Relaxed structures: CaCdPH

Films of CaCdPH with (11-20) faces were cut to different thicknesses. Each has the bulk's composition, and bare surfaces. Indices refer to the conventional cell of the ordered crystal (P63mc). The in-plane lattice was held at the bulk's, and all atoms relaxed.

The (11-20) surface of CaCdPH (P63mc), 4.2 Å film, relaxed in HSE06:
16
Lattice="9.8125 0 0 0 7.3489 0 0 0 15.0988" pbc="T T F"
H 9.239 3.468 6.295
H 4.333 3.88 6.295
P 6.631 1.004 6.48
P 1.725 6.345 6.48
Cd 7.439 3.353 6.67
Cd 2.533 3.996 6.67
Ca 9.749 1.156 6.834
Ca 4.843 6.193 6.834
Ca 4.843 2.519 8.265
Ca 9.749 4.83 8.265
Cd 2.533 0.321 8.429
Cd 7.439 7.028 8.429
P 1.725 2.671 8.619
P 6.631 4.678 8.619
H 4.333 0.206 8.804
H 9.239 7.143 8.804

The (11-20) surface of CaCdPH (P63mc), 4.2 Å film, relaxed in PBEsol:
16
Lattice="9.5998 0 0 0 7.2707 0 0 0 15.0988" pbc="T T F"
H 9.059 3.482 6.311
H 4.259 3.789 6.311
P 6.464 1.015 6.459
P 1.664 6.256 6.459
Cd 7.282 3.335 6.713
Cd 2.482 3.936 6.713
Ca 9.536 1.16 6.812
Ca 4.737 6.111 6.812
Ca 4.737 2.475 8.287
Ca 9.536 4.795 8.287
Cd 2.482 0.3 8.386
Cd 7.282 6.971 8.386
P 1.664 2.621 8.64
P 6.464 4.65 8.64
H 4.259 0.154 8.788
H 9.059 7.117 8.788

The (11-20) surface of CaCdPH (P63mc), 4.2 Å film, relaxed in r2SCAN:
16
Lattice="9.7762 0 0 0 7.3409 0 0 0 15.0988" pbc="T T F"
H 9.203 3.481 6.299
H 4.315 3.86 6.299
P 6.601 1.008 6.468
P 1.713 6.333 6.468
Cd 7.418 3.348 6.696
Cd 2.529 3.993 6.696
Ca 9.714 1.162 6.826
Ca 4.826 6.178 6.826
Ca 4.826 2.508 8.273
Ca 9.714 4.833 8.273
Cd 2.529 0.322 8.402
Cd 7.418 7.019 8.402
P 1.713 2.662 8.631
P 6.601 4.679 8.631
H 4.315 0.19 8.8
H 9.203 7.151 8.8

The (11-20) surface of CaCdPH (P63mc), 6.3 Å film, relaxed in HSE06:
24
Lattice="9.8125 0 0 0 7.3489 0 0 0 17.1977" pbc="T T F"
P 6.733 1.003 6.304
P 1.827 6.346 6.304
H 9.238 3.536 6.524
H 4.332 3.813 6.524
Ca 9.702 1.044 6.595
Ca 4.796 6.305 6.595
Cd 7.439 3.322 6.792
Cd 2.533 4.027 6.792
H 4.358 0.065 8.599
Cd 7.317 0.052 8.599
Ca 4.907 2.356 8.599
P 1.648 2.454 8.599
P 6.555 4.895 8.599
Ca 0.001 4.993 8.599
Cd 2.411 7.296 8.599
H 9.265 7.284 8.599
Cd 7.439 3.322 10.406
Cd 2.533 4.027 10.406
Ca 9.702 1.044 10.603
Ca 4.796 6.305 10.603
H 9.238 3.536 10.674
H 4.332 3.813 10.674
P 6.733 1.003 10.894
P 1.827 6.346 10.894

The (11-20) surface of CaCdPH (P63mc), 6.3 Å film, relaxed in PBEsol:
24
Lattice="9.5998 0 0 0 7.2707 0 0 0 17.1977" pbc="T T F"
P 6.567 1.01 6.32
P 1.767 6.261 6.32
H 9.059 3.549 6.54
H 4.259 3.721 6.54
Ca 9.497 1.054 6.605
Ca 4.697 6.216 6.605
Cd 7.287 3.298 6.841
Cd 2.487 3.972 6.841
H 4.278 0.041 8.599
Cd 7.162 0.073 8.599
Ca 4.79 2.315 8.599
P 1.577 2.402 8.599
P 6.377 4.868 8.599
Ca 9.59 4.956 8.599
Cd 2.362 7.198 8.599
H 9.078 7.23 8.599
Cd 7.287 3.298 10.357
Cd 2.487 3.972 10.357
Ca 9.497 1.054 10.592
Ca 4.697 6.216 10.592
H 9.059 3.549 10.658
H 4.259 3.721 10.658
P 6.567 1.01 10.878
P 1.767 6.261 10.878

The (11-20) surface of CaCdPH (P63mc), 6.3 Å film, relaxed in r2SCAN:
24
Lattice="9.7762 0 0 0 7.3409 0 0 0 17.1977" pbc="T T F"
P 6.7 1.009 6.31
P 1.812 6.332 6.31
H 9.202 3.549 6.517
H 4.314 3.791 6.517
Ca 9.672 1.055 6.595
Ca 4.784 6.286 6.595
Cd 7.418 3.319 6.808
Cd 2.53 4.022 6.808
H 4.34 0.054 8.599
Cd 7.293 0.059 8.599
Ca 4.887 2.345 8.599
P 1.638 2.447 8.599
P 6.526 4.894 8.599
Ca -0.001 4.996 8.599
Cd 2.405 7.282 8.599
H 9.228 7.287 8.599
Cd 7.418 3.319 10.39
Cd 2.53 4.022 10.39
Ca 9.672 1.055 10.603
Ca 4.784 6.286 10.603
H 9.202 3.549 10.68
H 4.314 3.791 10.68
P 6.7 1.009 10.887
P 1.812 6.332 10.887

The (11-20) surface of CaCdPH (P63mc), 8.4 Å film, relaxed in HSE06:
32
Lattice="9.8125 0 0 0 7.3489 0 0 0 19.2965" pbc="T T F"
P 6.69 1.029 6.393
H 9.262 3.512 6.427
H 4.356 3.837 6.427
P 1.783 6.32 6.393
Ca 9.7 1.048 6.655
Cd 7.473 3.348 6.736
Cd 2.567 4.001 6.736
Ca 4.793 6.301 6.655
Ca 4.921 2.388 8.482
P 1.662 2.453 8.505
P 6.568 4.896 8.505
Ca 0.015 4.96 8.482
Cd 7.352 0.015 8.645
Cd 2.446 7.334 8.645
H 4.338 0.021 8.713
H 9.245 7.327 8.713
H 4.338 3.696 10.584
H 9.245 3.653 10.584
Cd 2.446 3.659 10.652
Cd 7.352 3.69 10.652
P 6.568 1.222 10.791
Ca 0.015 1.286 10.815
P 1.662 6.127 10.791
Ca 4.921 6.063 10.815
Cd 2.567 0.326 12.561
Ca 4.793 2.627 12.642
Ca 9.7 4.722 12.642
Cd 7.473 7.023 12.561
H 4.356 0.162 12.87
P 1.783 2.646 12.904
P 6.69 4.703 12.904
H 9.262 7.186 12.87

The (11-20) surface of CaCdPH (P63mc), 8.4 Å film, relaxed in PBEsol:
32
Lattice="9.5998 0 0 0 7.2707 0 0 0 19.2965" pbc="T T F"
P 6.531 1.029 6.414
P 1.731 6.241 6.414
H 9.085 3.517 6.453
H 4.285 3.753 6.453
Ca 9.491 1.049 6.668
Ca 4.691 6.222 6.668
Cd 7.32 3.32 6.797
Cd 2.52 3.95 6.797
P 1.597 2.414 8.53
Ca 4.801 2.357 8.501
Ca 0.001 4.914 8.501
P 6.396 4.857 8.53
Cd 7.196 0.024 8.649
Cd 2.396 7.246 8.649
H 4.263 0.009 8.716
H 9.063 7.262 8.716
Cd 2.396 3.611 10.647
H 4.263 3.644 10.581
H 9.063 3.626 10.581
Cd 7.196 3.66 10.647
P 6.396 1.222 10.766
Ca 0.001 1.279 10.795
P 1.597 6.049 10.766
Ca 4.801 5.992 10.795
Cd 2.52 0.315 12.499
Cd 7.32 6.956 12.499
Ca 4.691 2.586 12.629
Ca 9.491 4.684 12.629
H 4.285 0.118 12.844
H 9.085 7.153 12.844
P 1.731 2.606 12.883
P 6.531 4.665 12.883

The (11-20) surface of CaCdPH (P63mc), 8.4 Å film, relaxed in r2SCAN:
32
Lattice="9.7762 0 0 0 7.3409 0 0 0 19.2965" pbc="T T F"
P 6.66 1.033 6.393
H 9.226 3.522 6.425
H 4.338 3.819 6.425
P 1.772 6.308 6.393
Ca 9.67 1.056 6.651
Ca 4.782 6.285 6.651
Cd 7.451 3.342 6.759
Cd 2.563 3.999 6.759
P 1.653 2.449 8.516
Ca 4.899 2.383 8.485
P 6.541 4.892 8.516
Ca 0.01 4.958 8.485
Cd 7.328 0.017 8.637
Cd 2.44 7.323 8.637
H 4.321 0.017 8.706
H 9.209 7.324 8.706
H 4.321 3.687 10.591
H 9.209 3.654 10.591
Cd 2.44 3.653 10.659
Cd 7.328 3.688 10.659
P 6.541 1.222 10.781
Ca 0.01 1.287 10.812
P 1.653 6.119 10.781
Ca 4.899 6.053 10.812
Cd 2.563 0.328 12.538
Cd 7.451 7.013 12.538
Ca 4.782 2.615 12.646
Ca 9.67 4.726 12.646
H 4.338 0.148 12.871
P 1.772 2.638 12.904
P 6.66 4.703 12.904
H 9.226 7.193 12.871

The (11-20) surface of CaCdPH (P63mc), 10.5 Å film, relaxed in HSE06:
40
Lattice="9.8125 0 0 0 7.3489 0 0 0 21.3954" pbc="T T F"
P 6.707 1.028 6.322
P 1.801 6.32 6.322
H 9.26 3.524 6.467
H 4.354 3.825 6.467
Ca 9.712 1.048 6.603
Ca 4.805 6.301 6.603
Cd 7.471 3.335 6.772
Cd 2.565 4.014 6.772
Ca 4.928 2.383 8.518
P 1.651 2.454 8.542
P 6.557 4.895 8.542
Ca 0.022 4.966 8.518
H 4.348 0.037 8.644
Cd 7.355 0.011 8.568
Cd 2.449 7.338 8.568
H 9.254 7.312 8.644
P 6.602 1.22 10.698
Ca 9.784 1.22 10.698
H 4.326 3.644 10.698
Cd 2.466 3.665 10.698
Cd 7.373 3.684 10.698
H 9.233 3.705 10.698
P 1.695 6.129 10.698
Ca 4.878 6.129 10.698
H 4.348 0.037 12.751
Cd 7.355 0.011 12.827
Cd 2.449 7.338 12.827
H 9.254 7.312 12.751
Ca 4.928 2.383 12.878
P 1.651 2.454 12.853
P 6.557 4.895 12.853
Ca 0.022 4.966 12.878
Cd 7.471 3.335 14.624
Cd 2.565 4.014 14.624
Ca 9.712 1.048 14.792
Ca 4.805 6.301 14.792
H 9.26 3.524 14.928
H 4.354 3.825 14.928
P 6.707 1.028 15.074
P 1.801 6.32 15.074

The (11-20) surface of CaCdPH (P63mc), 10.5 Å film, relaxed in PBEsol:
40
Lattice="9.5998 0 0 0 7.2707 0 0 0 21.3954" pbc="T T F"
P 6.545 1.03 6.357
P 1.745 6.241 6.357
H 9.084 3.527 6.495
H 4.284 3.744 6.495
Ca 9.506 1.053 6.632
Ca 4.706 6.217 6.632
Cd 7.32 3.306 6.837
Cd 2.521 3.965 6.837
Ca 4.806 2.352 8.54
Ca 0.007 4.918 8.54
Cd 7.198 0.021 8.587
P 1.592 2.417 8.572
P 6.391 4.854 8.572
Cd 2.398 7.249 8.587
H 4.272 0.025 8.657
H 9.072 7.245 8.657
P 6.435 1.211 10.698
Ca 9.557 1.206 10.698
Cd 2.415 3.623 10.698
H 4.254 3.599 10.698
Cd 7.215 3.648 10.698
H 9.054 3.671 10.698
P 1.636 6.06 10.698
Ca 4.757 6.064 10.698
H 4.272 0.025 12.738
H 9.072 7.245 12.738
Cd 7.198 0.021 12.808
P 1.592 2.417 12.823
P 6.391 4.854 12.823
Cd 2.398 7.249 12.808
Ca 4.806 2.352 12.855
Ca 0.007 4.918 12.855
Cd 7.32 3.306 14.558
Cd 2.521 3.965 14.558
Ca 9.506 1.053 14.763
Ca 4.706 6.217 14.763
H 9.084 3.527 14.9
H 4.284 3.744 14.9
P 6.545 1.03 15.038
P 1.745 6.241 15.038

The (11-20) surface of CaCdPH (P63mc), 10.5 Å film, relaxed in r2SCAN:
40
Lattice="9.7762 0 0 0 7.3409 0 0 0 21.3954" pbc="T T F"
P 6.676 1.032 6.327
P 1.788 6.309 6.327
H 9.224 3.533 6.462
H 4.336 3.808 6.462
Ca 9.682 1.057 6.603
Ca 4.794 6.284 6.603
Cd 7.449 3.329 6.791
Cd 2.561 4.012 6.791
P 1.644 2.45 8.549
Ca 4.905 2.377 8.518
P 6.532 4.891 8.549
Ca 0.017 4.964 8.518
H 4.33 0.031 8.641
Cd 7.33 0.015 8.567
Cd 2.442 7.326 8.567
H 9.219 7.31 8.641
P 6.576 1.218 10.698
Ca 9.746 1.218 10.698
H 4.31 3.64 10.698
Cd 2.461 3.663 10.698
Cd 7.349 3.678 10.698
H 9.198 3.701 10.698
P 1.687 6.123 10.698
Ca 4.858 6.123 10.698
H 4.33 0.031 12.754
Cd 7.33 0.015 12.828
P 1.644 2.45 12.847
P 6.532 4.891 12.847
Cd 2.442 7.326 12.828
H 9.219 7.31 12.754
Ca 4.905 2.377 12.878
Ca 0.017 4.964 12.878
Cd 7.449 3.329 14.605
Cd 2.561 4.012 14.605
Ca 9.682 1.057 14.792
Ca 4.794 6.284 14.792
H 9.224 3.533 14.933
H 4.336 3.808 14.933
P 6.676 1.032 15.068
P 1.788 6.309 15.068
